SnGeSi4As8 (Pm)

SnGeSi4As8 was modelled from SnGeSi4N8 (Pm; itself made from Si3N4 by substitution) by replacing N by As.

Method
PBE: plane-wave DFT (GPAW), gave the structure
PET-OMAD-S: machine-learned potential, relaxed for itself

Computing times, on virtual CPUs of a shared server
Method | k-points | One run
PBE (GPAW) | 4×8×4 | 7.9 min on 8 CPUs
r2SCAN+rVV10 (VASP) | 4×8×4 | not given
PET-OMAD-S | n/a | under 1 s on 1 CPU
One run is the wall time to compute the 14-atom cell from scratch, at fixed geometry with those k-points, plus any analysis of its bands, orbitals and charges, which differs between methods.

An atom moved by 1.0 Å as the cell relaxed, so its bonds may not be those that it was built with. A machine-learned potential finds that this structure, once disturbed, distorts and gains at least 34 meV per atom. The density of states is a broadened average over interpolated bands, and can be 20% or more from the value at the Fermi level itself.

Structure
data_SnGeSi4As8
_symmetry_space_group_name_H-M 'Pm'
_symmetry_Int_Tables_number 6
_cell_length_a 10.164
_cell_length_b 3.811
_cell_length_c 10.379
_cell_angle_alpha 90
_cell_angle_beta 115.97
_cell_angle_gamma 90
loop_
_atom_site_label
_atom_site_fract_x
_atom_site_fract_y
_atom_site_fract_z
As1 0.3289 0 0.6525
As2 0.6663 0.5 0.3407
As3 0.6614 0 0.0568
As4 0.6168 0.5 0.6064
As5 0.0321 0.5 0.3973
As6 0.9806 0 0.7821
As7 0.3738 0.5 0.955
As8 0.2463 0 0.1988
Si1 0.7929 0.5 0.1919
Si2 0.2288 0 0.8235
Si3 0.181 0 0.3979
Si4 0.3973 0.5 0.201
Ge1 0.8675 0.5 0.6137
Sn1 0.6263 0 0.7823

Properties
Method | Formation energy (eV/atom) | Volume per atom (Å³) | Density of states within 0.4 eV of E_F (states/eV per atom)
PBE | 0.169 | 25.82 | 0.27
PET-OMAD-S | 0.181 | 24.28 | n/a

It has no band gap in PBE, and the states at the Fermi level are mainly As p. Local-orbital PBE in the program CP2K has no result, as its relaxation didn't settle in 14 steps.

Stability
At 0 K, PET-OMAD-S finds it unstable, with imaginary vibration at the zone centre (down to 101i cm⁻¹). In PBE it is unstable against its elements.